Tetragonal BaCaOSe from first principles

This crystal was modelled from BaSrOS (P4/mmm; itself made from SrO by substitution) by replacing S by Se, then replacing Sr by Ca.

Method
The geometry is from PBE (VASP, 520 eV cutoff) under symmetry constraints. Single-point runs followed with the hybrid HSE06@PBE (GPAW) and MS2 (GPAW). Values from the machine-learned potential MACE-MPA-0 follow a separate relaxation.

Computing times, on virtual CPUs of a shared server
Method | k-points | One run
PBE (VASP) | 6×6×4 | not given
MS2 (GPAW) | 6×6×4 | 2.8 min on 2 CPUs
HSE06@PBE (GPAW) | 4×4×3 | 77 s on 2 CPUs
MACE-MPA-0 | n/a | under 1 s on 1 CPU
One run is the wall time to compute the 4-atom cell from scratch, at fixed geometry with those k-points, plus any analysis of its bands, orbitals and charges, which differs between methods.

A machine-learned potential finds that this structure, once disturbed, distorts and gains at least 186 meV per atom.

Structure
The crystal is tetragonal (P4/mmm). Its primitive cell in POSCAR format:
BaCaOSe
1.0
4.0006 0 0
0 4.0006 0
0 0 6.389
O Se Ca Ba
1 1 1 1
Direct
0 0 0
0.5 0.5 0.5
0 0 0.5
0.5 0.5 0

Ba has 4 O at 2.83 and 2 Se at 3.19 Å; Ca has 4 Se at 2.83 Å.

Stability
At 0 K, PBE finds it unstable, with imaginary vibration at the zone centre (down to 207i cm⁻¹).

Properties
Property | Method and value
Band gap (eV) | PBE gives 1.51, HSE06@PBE gives 3.25, MS2 gives 1.89
Formation energy (eV/atom) | PBE gives −2.106, MACE-MPA-0 gives −2.118
Volume per atom (Å³) | PBE gives 25.56, MACE-MPA-0 gives 25.40
Bulk modulus (GPa) | PBE gives 50, MACE-MPA-0 gives 46
Harmonic-mean electron mass (m_e) | PBE gives 0.399
Long-wavelength refractive index | PBE gives 2.24
Shear modulus (GPa) | PBE gives 32, MACE-MPA-0 gives 28
Debye temperature from elasticity (K) | PBE gives 301, MACE-MPA-0 gives 283
Highest TO phonon at Γ (cm⁻¹) | PBE gives 240, MACE-MPA-0 gives 200

In PBE the gap is indirect; the valence edge is mainly O p; the conduction edge is mainly Ca d.